Relaxed structures: CeZr3O8

In CeZr3O8, one Zr atom in 6 (site 1 of 2) was replaced by Sc or In. All runs used one cell of 24 atoms, in which the atoms and the lattice relaxed.

CeZr3O8 (Amm2), relaxed in PBEsol (VASP):
{"group": "Amm2", "cell": {"a": 3.651, "b": 7.269, "c": 10.456}, "sites": [["Ce", "2b", 0.5, 0, 0.4985], ["O", "2a", 0, 0, 0.1006], ["O", "2a", 0, 0, 0.3503], ["O", "2a", 0, 0, 0.618], ["O", "2a", 0, 0, 0.8553], ["O", "4e", 0.5, 0.2393, 0.8899], ["O", "4e", 0.5, 0.2406, 0.1471], ["Zr", "2b", 0.5, 0, 0.0025], ["Zr", "4d", 0, 0.2451, 0.7504]]}

Sc substituting for Zr (site 1 of 2) in CeZr3O8 (Amm2), 1 in 6, spin-polarized, relaxed in PBEsol (VASP):
{"group": "Imm2", "cell": {"a": 7.205, "b": 7.335, "c": 10.473}, "sites": [["Ce", "2a", 0, 0, 0.4976], ["Ce", "2b", 0, 0.5, 0.4969], ["O", "4c", 0.2353, 0, 0.8864], ["O", "4c", 0.237, 0.5, 0.8886], ["O", "4c", 0.2436, 0.5, 0.1446], ["O", "4c", 0.2447, 0, 0.1471], ["O", "4d", 0, 0.2491, 0.6169], ["O", "4d", 0, 0.2496, 0.3524], ["O", "4d", 0, 0.2528, 0.1054], ["O", "4d", 0, 0.2558, 0.8548], ["Sc", "2a", 0, 0, 0.0119], ["Zr", "2b", 0, 0.5, 0.0084], ["Zr", "8e", 0.2467, 0.2495, 0.7482]]}

In substituting for Zr (site 1 of 2) in CeZr3O8 (Amm2), 1 in 6, spin-polarized, relaxed in PBEsol (VASP):
{"group": "Imm2", "cell": {"a": 7.228, "b": 7.36, "c": 10.553}, "sites": [["Ce", "2a", 0, 0, 0.4971], ["Ce", "2b", 0, 0.5, 0.4992], ["In", "2a", 0, 0, 0.0085], ["O", "4c", 0.2354, 0, 0.8848], ["O", "4c", 0.2393, 0.5, 0.892], ["O", "4c", 0.2413, 0.5, 0.1458], ["O", "4c", 0.248, 0.5, 0.652], ["O", "4d", 0, 0.2469, 0.6149], ["O", "4d", 0, 0.2519, 0.3512], ["O", "4d", 0, 0.2536, 0.1055], ["O", "4d", 0, 0.2642, 0.8515], ["Zr", "2b", 0, 0.5, 0.0071], ["Zr", "8e", 0.2472, 0.2479, 0.7482]]}
